BaPdGa (P-6m2)

The starting structure is a calculated one from the Alexandria database (agm002066432).

Method
r2SCAN: meta-GGA DFT (our DFT code), gave the structure
HSE06: hybrid DFT (our DFT code), relaxed for itself

Computing times, on virtual CPUs of a shared AMD EPYC server
Method | k-points | One run
r2SCAN (our DFT code) | 9×8×9 | 39 s on 1 CPU
rSCAN (GPAW) | 9×8×9 | not given
HSE06 (our DFT code) | 7×7×7 | 55 s on 2 CPUs
HISS (our DFT code) | 7×7×7 | 57 s on 2 CPUs
One run is the wall time to compute the 3-atom cell from scratch, at fixed geometry with those k-points, plus any analysis of its bands, orbitals and charges, which differs between methods.

The plasma energy is the unscreened one, from the bands' slopes on the Fermi surface, which was sampled on a fine grid of its own, and not on the k-mesh. It is not the plasmon's energy, which is shifted by transitions between bands. Among metals that have been measured, Drude fits to optical data mostly come within 10% of such values for simple and noble metals. They are up to about 40% lower for transition metals and their compounds, and lower still for strongly correlated ones. The mean over directions is a root mean square. The resistivity is only the part that phonons cause in a perfect, ordered crystal, by the Boltzmann equation with harmonic phonons and no thermal expansion. ABINIT's is scaled to our DFT code's PBEsol plasma energy. In tests, half of 74 compounds measured 1.1 to 2 times r2SCAN's value, or 1.2 to 2.1 times PBEsol's, in part from their defects. A quarter measured more, carbides often several times as much, and a few about a third less than was computed. The mean over directions is the inverse of the mean conductivity, and is near a polycrystal's value. HSE06 tends to make a metal's bands too wide and its moments too large, so a GGA is often nearer to measurement.

Structure
The crystal is hexagonal (P-6m2). Its primitive cell in POSCAR format:
BaPdGa
1.0
4.4003 0 -0.0887
0 4.8762 0
-2.1233 0 3.8551
Ga Pd Ba
1 1 1
Direct
0.3331 0.5 0.6585
0.6664 0.5 0.3251
0.9998 0 0.9918

Properties
Formation energy (eV/atom): r2SCAN gives −0.636, HSE06 gives −0.656
Volume per atom (Å³): r2SCAN gives 27.27, HSE06 gives 27.63
Resistivity from phonons at 300 K (mean over directions), in μΩ cm: r2SCAN gives 45.2
Drude plasma energy (mean over directions), in eV: r2SCAN gives 4.46

It has no band gap in r2SCAN, and the states at the Fermi level are mainly Ga p. It has none in HSE06 or HISS either.

Stability
At 0 K, r2SCAN finds no imaginary vibration in a supercell of 144 atoms.